Relaxed structures: Na2TaVSe4

In Na2TaVSe4, one Se atom in 16 (3-fold site) was replaced by Te or I. All runs used one cell of 32 atoms, in which the atoms and the lattice relaxed.

Na2TaVSe4 (P-6m2), relaxed in PBEsol:
{"group": "P-6m2", "cell": {"a": 3.456, "c": 14.84}, "sites": [["Na", "2g", 0, 0, 0.254], ["Se", "2h", "1/3", "2/3", 0.1114], ["Se", "2i", "2/3", "1/3", 0.3978], ["Ta", "1a", 0, 0, 0], ["V", "1b", 0, 0, 0.5]]}

Te substituting for Se (3-fold site) in Na2TaVSe4 (P-6m2), 1 in 16, spin-polarized, relaxed in PBEsol (doubtful):
{"group": "P3m1", "cell": {"a": 6.945, "c": 14.933}, "sites": [["Na", "1c", "2/3", "1/3", 0.2562], ["Na", "1c", "2/3", "1/3", 0.7477], ["Na", "3d", 0.1659, 0.3319, 0.7462], ["Na", "3d", 0.1719, 0.3438, 0.2482], ["Se", "1a", 0, 0, 0.6021], ["Se", "1b", "1/3", "2/3", 0.108], ["Se", "1b", "1/3", "2/3", 0.8886], ["Se", "3d", 0.0022, 0.5011, 0.4007], ["Se", "3d", 0.333, 0.1665, 0.8884], ["Se", "3d", 0.3349, 0.1675, 0.1093], ["Se", "3d", 0.5011, 0.0023, 0.6054], ["Ta", "1c", "2/3", "1/3", 0.9985], ["Ta", "3d", 0.1661, 0.3323, 0.9988], ["Te", "1a", 0, 0, 0.3931], ["V", "1c", "2/3", "1/3", 0.5021], ["V", "3d", 0.1716, 0.3432, 0.5041]]}

I substituting for Se (3-fold site) in Na2TaVSe4 (P-6m2), 1 in 16, spin-polarized, relaxed in PBEsol (doubtful):
{"group": "P3m1", "cell": {"a": 6.976, "c": 14.932}, "sites": [["I", "1a", 0, 0, 0.3904], ["Na", "1c", "2/3", "1/3", 0.2555], ["Na", "1c", "2/3", "1/3", 0.7488], ["Na", "3d", 0.1655, 0.331, 0.7463], ["Na", "3d", 0.1746, 0.3493, 0.2469], ["Se", "1a", 0, 0, 0.6005], ["Se", "1b", "1/3", "2/3", 0.107], ["Se", "1b", "1/3", "2/3", 0.889], ["Se", "3d", 0.0025, 0.5012, 0.3997], ["Se", "3d", 0.3332, 0.1666, 0.889], ["Se", "3d", 0.3341, 0.1671, 0.1094], ["Se", "3d", 0.5012, 0.0024, 0.6071], ["Ta", "1c", "2/3", "1/3", 0.9991], ["Ta", "3d", 0.166, 0.3321, 0.9988], ["V", "1c", "2/3", "1/3", 0.5023], ["V", "3d", 0.1769, 0.3538, 0.5053]]}
